Crystal record: Eu8CoAl3 (P63mc)

The starting structure is that of Ho8CoGa3 (P63mc), with Ho replaced by Eu, and Ga replaced by Al.

Method
VASP relaxed the atoms and the lattice in PBE+U, with PBE PAW potentials (Al, Co, Eu), a 520 eV cutoff, Gaussian smearing of 0.1 eV, U = 6 eV on Eu f and 3×3×4 k-points along the computed cell's own vectors. The spins are collinear and spin–orbit coupling is left out, so no moment has an orbital part. An atom's moment is the part within a sphere round it, so the atoms' moments needn't add up to the cell's. In a test, such moments on V to Ni lay typically 0.2 to 0.4 μB from measured ordered moments.

Computing times, on virtual CPUs of a shared Intel Xeon server
Method | k-points | Work | Runs | Total CPU time
PBE+U (VASP) | 3×3×4 | 1 cell of 24 atoms, relaxed | 5 | 86 h
A total includes any relaxation, mostly from another method's geometry, and further runs for band edges, spin states, other properties or references, whose cells and meshes can differ.

The PBE+U formation energy is against the pure elements, each relaxed by the same method, and has no fitted corrections. In a test on known compounds, such values lay typically 0.05 eV per atom from measured enthalpies, and over 0.18 in one case of ten. It doesn't show whether the crystal is stable against other compounds.

Structure
The crystal is hexagonal, P63mc (No. 186), with a = 11.072 Å, c = 7.384 Å. These and the sites are of the conventional cell, and the computed one has 24 atoms.

Element | Site | Position | Spin moment in PBE+U (μB)
Al | 6c | 0.3302, 0.1651, 0.4701 | 0.02
Co | 2b | 1/3, 2/3, 0.4230 | −1.12
Eu | 6c | 0.3502, 0.1751, 0.0130 | 6.82
Eu | 2b | 2/3, 1/3, 0.3203 | 6.80
Eu | 6c | 0.0738, 0.5369, 0.2024 | 6.83
Eu | 2a | 0, 0, 0.2373 | 6.77

Results
Property | Method and value
Net spin moment of the 24-atom cell | PBE+U gives 117.19 μB
Formation energy | PBE+U gives −0.021 eV/atom
Volume | PBE+U gives 32.66 Å³ per atom

In PBE+U the state given has antiparallel spins that don't cancel, and no gap or one of under 0.1 eV. Its spins started with sizes of 2.5 μB on Co and 7 μB on Eu. The crystal was first relaxed from a start with the spin of Eu opposed to those of the 3d metals, and one other pattern of signs was then tried at that geometry. That ended with much the same moments as the first. An order that wasn't tried may lie lower. The relaxation kept the symmetry of the atoms and their starting spins. Any distortions of under 0.02 Å were then averaged out.